Pt2Ni3Ge2Si3 (P3m1)

The starting structure is that of Pt2Si3 (P6_3/mmc), with 1/2 of the Pt replaced by Ge and 1/2 of the Si replaced by Ni in one ordered arrangement.

Method
The geometry is from r2SCAN (VASP, 500 eV cutoff) under symmetry constraints. Values from PBEsol (VASP) and the machine-learned potential PET-OMat-S follow a separate relaxation.

Computing times, on virtual CPUs of a shared Intel Xeon server
Method | k-points | One run
r2SCAN (VASP) | 10×10×3 | not given
r2SCAN (GPAW) | 10×10×3 | 30 min on 8 CPUs
PBEsol (VASP) | 10×10×3 | not given
SCAN (VASP) | 10×10×3 | not given
PET-OMat-S | n/a | under 1 s on 1 CPU
One run is the wall time to compute the 10-atom cell from scratch, at fixed geometry with those k-points, plus any analysis of its bands, orbitals and charges, which differs between methods.

A machine-learned potential finds that this structure, once disturbed, distorts and gains at least 158 meV per atom. The properties listed below are for a state with no moment on Ni. The density of states is a broadened average over interpolated bands, and can be 20% or more from the value at the Fermi level itself.

Structure
The crystal is trigonal (P3m1). Its primitive cell in JSON:
{"lattice_angstrom": [[3.6895, 0.0, 0.0], [-1.8448, 3.1952, 0.0], [0.0, 0.0, 12.8863]], "species": ["Si", "Si", "Si", "Ni", "Ni", "Ni", "Ge", "Ge", "Pt", "Pt"], "fractional": [[0.6667, 0.3333, 0.049], [0.6667, 0.3333, 0.4533], [0.0, 0.0, 0.7272], [0.3333, 0.6667, 0.5429], [0.3333, 0.6667, 0.9648], [0.0, 0.0, 0.2391], [0.6667, 0.3333, 0.8592], [0.3333, 0.6667, 0.1553], [0.3333, 0.6667, 0.3539], [0.6667, 0.3333, 0.6554]]}

Properties
Property | Method and value
Formation energy (eV/atom) | r2SCAN gives −0.083, PBEsol gives −0.144, PET-OMat-S gives −0.121
Volume per atom (Å³) | r2SCAN gives 15.19, PBEsol gives 15.01, PET-OMat-S gives 15.51
Bulk modulus (GPa) | PET-OMat-S gives 113
Density of states at E_F (states/eV per atom) | r2SCAN gives 0.43, PBEsol gives 0.46

It has no band gap in r2SCAN.

Stability
At 0 K, PET-OMat-S finds it unstable, with imaginary vibration in a supercell of 40 atoms (down to 64i cm⁻¹).